Computed properties of Tc2As3P5 (P1)

Tc2As3P5 was modelled from MnP4 (P-1) by replacing 37.5% of the P by As in an ordered pattern, then replacing Mn by Tc.

Structure relaxed by r2SCAN in our DFT code. Relaxed separately: the hybrid HSE06 (our DFT code) and PBEsol (our DFT code).

Computing times, on virtual CPUs of a shared AMD EPYC server
Method | k-points | One run
r2SCAN (our DFT code) | 6×5×6 | 2.9 min on 1 CPU
PBEsol (our DFT code) | 6×5×6 | 2.2 min on 1 CPU
mBJ (VASP) | 6×5×6 | not given
HSE06 (our DFT code) | 3×3×3 | 2.2 min on 1 CPU
HISS (our DFT code) | 3×3×3 | 2.3 min on 1 CPU
PBEsol+DMFT (w2dynamics) | 8×6×6 | not given
One run is the wall time to compute the 10-atom cell from scratch, at fixed geometry with those k-points, plus any analysis of its bands, orbitals and charges, which differs between methods. Semilocal runs correct the energies, forces and stresses of HSE06 (our DFT code) and HISS (our DFT code) for a coarse k-mesh, and a single run's time leaves them out. DMFT's k-points and times are for primitive cells, which can have fewer atoms, and one run covers its bands and all the iterations of its loop.

The formation energy's elemental references include orthorhombic P. The HSE06 k-mesh is coarse, which can put its gap about 0.05 eV off.

data_Tc2As3P5
_symmetry_space_group_name_H-M 'P1'
_symmetry_Int_Tables_number 1
_cell_length_a 5.375
_cell_length_b 6.167
_cell_length_c 6.196
_cell_angle_alpha 107.65
_cell_angle_beta 115.51
_cell_angle_gamma 94.03
loop_
_atom_site_label
_atom_site_fract_x
_atom_site_fract_y
_atom_site_fract_z
As1 0.0523 0.1962 0.5144
P1 0.9417 0.7952 0.4817
As2 0.262 0.8267 0.1259
As3 0.7395 0.1743 0.8722
P2 0.2983 0.6544 0.4267
P3 0.6896 0.3499 0.5734
P4 0.3979 0.3142 0.9571
P5 0.6158 0.6883 0.0558
Tc1 0.2189 0.2315 0.2127
Tc2 0.7839 0.7691 0.78

At 0 K, r2SCAN finds no imaginary vibration at the zone centre.

Property | Method and value
Band gap (eV) | r2SCAN gives 0.31, HSE06 gives 0.84, PBEsol gives 0.14
Formation energy (eV/atom) | r2SCAN gives −0.321, HSE06 gives −0.392, PBEsol gives −0.303
Volume per atom (Å³) | r2SCAN gives 17.18, HSE06 gives 16.87, PBEsol gives 16.86
Bulk modulus (GPa) | PBEsol gives 141
Harmonic-mean electron mass (m_e) | r2SCAN gives 0.625, HSE06 gives 0.521

In r2SCAN the gap is indirect; the valence edge is mainly Tc d; the conduction edge is mainly Tc d and As p. The hybrid HISS in our DFT code disagrees on the band gap, giving 1.20 eV. Dynamical mean-field theory (PBEsol+DMFT in w2dynamics; U = 4.2 eV and J = 0.58 eV on Tc d; a static U of 2 eV on As p and 2 eV on P p) describes the paramagnet at 600 K. Such results depend on U and J, and a gap is typically 0.6 eV off. The paramagnet is an insulator, whose states are 74% Tc d just below the gap and 37% just above. It has a gap of about 0.2 eV and no large unscreened d moment.